Relaxed structures: Al2GaP2As

Films of Al2GaP2As with (11-20) faces were cut to different thicknesses. Each has the bulk's composition, and bare surfaces. Indices refer to the conventional cell of the ordered crystal (P3m1). The in-plane lattice was held at the bulk's, and all atoms relaxed.

Al2GaP2As (P3m1), relaxed in r2SCAN (VASP):
{"group": "P3m1", "cell": {"a": 3.912, "c": 9.587}, "sites": [["Al", "1b", "1/3", "2/3", 0.6731], ["Al", "1c", "2/3", "1/3", 0.3267], ["As", "1c", "2/3", "1/3", 0.5826], ["Ga", "1a", 0, 0, 0.0004], ["P", "1a", 0, 0, 0.2475], ["P", "1b", "1/3", "2/3", 0.9197]]}

Al2GaP2As (P3m1), relaxed in LDA (GPAW):
{"group": "P3m1", "cell": {"a": 3.89, "c": 9.532}, "sites": [["Al", "1b", "1/3", "2/3", 0.6729], ["Al", "1c", "2/3", "1/3", 0.3268], ["As", "1c", "2/3", "1/3", 0.5825], ["Ga", "1a", 0, 0, 0.0004], ["P", "1a", 0, 0, 0.2482], ["P", "1b", "1/3", "2/3", 0.9193]]}

The (11-20) surface of Al2GaP2As (P3m1), 3.9 Å film, relaxed in r2SCAN (VASP):
12
Lattice="9.5874 0 0 0 6.7756 0 0 0 14.9543" pbc="T T F"
As 4.123 5.839 6.202
P 0.915 1.335 6.375
P 7.329 3.529 6.367
Al 3.047 0.977 7.227
Ga 9.459 3.224 7.221
Al 6.287 5.423 7.212
Al 6.287 2.035 7.742
Al 3.047 4.365 7.728
Ga 9.459 6.612 7.734
P 7.329 0.141 8.587
P 0.915 4.723 8.58
As 4.123 2.451 8.752

The (11-20) surface of Al2GaP2As (P3m1), 3.9 Å film, relaxed in PBEsol (VASP):
12
Lattice="9.585 0 0 0 6.7707 0 0 0 14.9543" pbc="T T F"
As 4.131 5.854 6.175
P 7.331 3.521 6.34
P 0.915 1.338 6.365
Ga 9.452 3.222 7.227
Al 6.28 5.401 7.235
Al 3.043 0.976 7.257
Al 6.28 2.016 7.719
Al 3.043 4.361 7.697
Ga 9.452 6.607 7.727
P 7.331 0.136 8.614
P 0.915 4.723 8.589
As 4.131 2.469 8.779

The (11-20) surface of Al2GaP2As (P3m1), 3.9 Å film, relaxed in LDA (GPAW):
12
Lattice="9.5323 0 0 0 6.7377 0 0 0 14.9543" pbc="T T F"
As 4.105 5.819 6.197
P 0.92 1.327 6.35
P 7.282 3.515 6.349
Ga 9.403 3.201 7.23
Al 6.243 5.385 7.237
Al 3.027 0.967 7.25
Al 6.243 2.016 7.717
Al 3.027 4.335 7.704
Ga 9.403 6.57 7.724
P 7.282 0.147 8.605
P 0.92 4.695 8.605
As 4.105 2.45 8.757

The (11-20) surface of Al2GaP2As (P3m1), 5.9 Å film, relaxed in r2SCAN (VASP):
18
Lattice="9.5874 0 0 0 6.7756 0 0 0 16.9085" pbc="T T F"
As 3.99 5.616 6.213
P 0.76 1.139 6.344
P 7.232 3.404 6.359
Al 3.025 0.961 6.819
Ga 9.479 3.221 6.881
Al 6.314 5.476 6.871
P 7.3 0.149 8.454
Ga 0.11 0.157 8.454
As 4.101 2.413 8.454
Al 6.576 2.439 8.454
P 0.908 4.676 8.454
Al 3.296 4.738 8.454
Ga 9.479 3.221 10.027
Al 6.314 5.476 10.038
Al 3.025 0.961 10.09
P 7.232 3.404 10.549
P 0.76 1.139 10.565
As 3.99 5.616 10.696

The (11-20) surface of Al2GaP2As (P3m1), 5.9 Å film, relaxed in PBEsol (VASP):
18
Lattice="9.585 0 0 0 6.7707 0 0 0 16.9085" pbc="T T F"
As 3.98 5.598 6.194
P 0.748 1.133 6.336
P 7.231 3.392 6.339
Al 3.018 0.953 6.839
Ga 9.473 3.218 6.896
Al 6.307 5.463 6.892
Ga 0.123 0.172 8.454
P 7.311 0.159 8.454
As 4.114 2.427 8.454
Al 6.595 2.454 8.454
P 0.91 4.681 8.454
Al 3.304 4.758 8.454
Ga 9.473 3.218 10.012
Al 6.307 5.463 10.017
Al 3.018 0.953 10.069
P 0.748 1.133 10.572
P 7.231 3.392 10.569
As 3.98 5.598 10.715

The (11-20) surface of Al2GaP2As (P3m1), 5.9 Å film, relaxed in LDA (GPAW):
18
Lattice="9.5323 0 0 0 6.7377 0 0 0 16.9085" pbc="T T F"
As 3.961 5.573 6.218
P 0.752 1.119 6.336
P 7.175 3.374 6.356
Al 3.008 0.952 6.84
Ga 9.423 3.203 6.897
Al 6.273 5.443 6.893
Ga 0.122 0.176 8.454
P 7.262 0.161 8.454
As 4.085 2.411 8.454
Al 6.547 2.439 8.454
P 0.916 4.661 8.454
Al 3.291 4.727 8.454
Ga 9.423 3.203 10.012
Al 6.273 5.443 10.016
Al 3.008 0.952 10.069
P 0.752 1.119 10.573
P 7.175 3.374 10.553
As 3.961 5.573 10.69

The (11-20) surface of Al2GaP2As (P3m1), 7.8 Å film, relaxed in r2SCAN (VASP):
24
Lattice="9.5874 0 0 0 6.7756 0 0 0 18.8628" pbc="T T F"
As 3.996 5.624 6.164
P 0.753 1.134 6.352
P 7.223 3.397 6.357
Al 2.997 0.91 6.907
Ga 9.44 3.182 6.977
Al 6.275 5.428 6.974
Al 3.234 4.656 8.29
Ga 0.072 0.092 8.366
Al 6.527 2.364 8.352
P 7.279 0.1 8.505
As 4.068 2.366 8.494
P 0.867 4.624 8.494
P 0.867 1.237 10.368
P 7.279 3.488 10.358
As 4.068 5.754 10.369
Ga 0.072 3.48 10.497
Al 6.527 5.752 10.511
Al 3.234 1.268 10.573
Al 6.275 2.04 11.889
Ga 9.44 6.57 11.886
Al 2.997 4.298 11.955
P 7.223 0.009 12.506
P 0.753 4.522 12.511
As 3.996 2.236 12.699

The (11-20) surface of Al2GaP2As (P3m1), 7.8 Å film, relaxed in PBEsol (VASP):
24
Lattice="9.585 0 0 0 6.7707 0 0 0 18.8628" pbc="T T F"
As 3.991 5.611 6.136
P 0.744 1.131 6.348
P 7.225 3.387 6.338
Al 2.988 0.894 6.944
Ga 9.434 3.176 7.007
Al 6.261 5.407 7.012
Al 6.537 2.37 8.349
Al 3.234 4.663 8.276
Ga 0.075 0.102 8.369
P 7.287 0.108 8.516
As 4.075 2.373 8.512
P 0.867 4.631 8.505
P 7.287 3.493 10.347
P 0.867 1.245 10.358
As 4.075 5.759 10.351
Ga 0.075 3.487 10.494
Al 6.537 5.756 10.514
Al 3.234 1.277 10.586
Al 6.261 2.022 11.851
Al 2.988 4.279 11.919
Ga 9.434 6.561 11.856
P 7.225 0.002 12.525
P 0.744 4.517 12.514
As 3.991 2.226 12.727

The (11-20) surface of Al2GaP2As (P3m1), 7.8 Å film, relaxed in LDA (GPAW):
24
Lattice="9.5323 0 0 0 6.7377 0 0 0 18.8628" pbc="T T F"
As 3.969 5.583 6.171
P 0.748 1.117 6.346
P 7.169 3.37 6.359
Al 2.978 0.896 6.944
Ga 9.383 3.158 7.009
Al 6.229 5.391 7.013
Al 3.223 4.635 8.292
Ga 0.076 0.105 8.373
Al 6.493 2.358 8.357
P 7.237 0.109 8.521
As 4.049 2.359 8.512
P 0.873 4.608 8.509
P 7.237 3.478 10.342
P 0.873 1.24 10.354
As 4.049 5.727 10.351
Ga 0.076 3.474 10.49
Al 6.493 5.726 10.505
Al 3.223 1.267 10.571
Al 6.229 2.022 11.85
Al 2.978 4.265 11.919
Ga 9.383 6.526 11.854
P 7.169 0.002 12.504
P 0.748 4.486 12.517
As 3.969 2.215 12.691
